Computed properties of La2AgPbSb4 (P-4m2)

La2AgPbSb4 was built from La2AgInSb4 (P-4m2; itself made from LaAgSb2 by substitution) by replacing In by Pb.

We optimised the atoms and lattice with plane-wave PBE in VASP, keeping the symmetry. For comparison we relaxed it with the machine-learned potential PET-OMAD-S and LAK (VASP).

Computing times, on virtual CPUs of a shared server
Method | k-points | One run
PBE (VASP) | 9×9×4 | 2.9 min on 2 CPUs
LAK (VASP) | 9×9×4 | 6.4 min on 16 CPUs
PET-OMAD-S | n/a | under 1 s on 1 CPU
One run is the wall time to compute the 8-atom cell from scratch, at fixed geometry with those k-points, plus any analysis of its bands, orbitals and charges, which differs between methods.

A machine-learned potential finds that this structure, once disturbed, distorts and gains at least 42 meV per atom. The density of states is a broadened average over interpolated bands, and can be 20% or more from the value at the Fermi level itself.

The crystal is tetragonal (P-4m2). Its primitive cell in JSON:
{"lattice_angstrom": [[4.504, 0.0, 0.0], [0.0, 4.504, 0.0], [0.0, 0.0, 11.5117]], "species": ["Ag", "Pb", "Sb", "Sb", "Sb", "Sb", "La", "La"], "fractional": [[0.5, 0.5, 0.0], [0.0, 0.0, 0.0], [0.0, 0.5, 0.8004], [0.5, 0.0, 0.1996], [0.0, 0.0, 0.5], [0.5, 0.5, 0.5], [0.0, 0.5, 0.2813], [0.5, 0.0, 0.7187]]}

Formation energy (eV/atom): PBE gives −0.638, PET-OMAD-S gives −0.589
Volume per atom (Å³): PBE gives 29.19, PET-OMAD-S gives 27.25, LAK gives 31.31
Density of states at E_F (states/eV per atom): PBE gives 0.36, LAK gives 0.26

It has no band gap in PBE, and the states at the Fermi level are mainly Sb p and La d.

At 0 K, PET-OMAD-S finds a vibration that is very soft or unstable.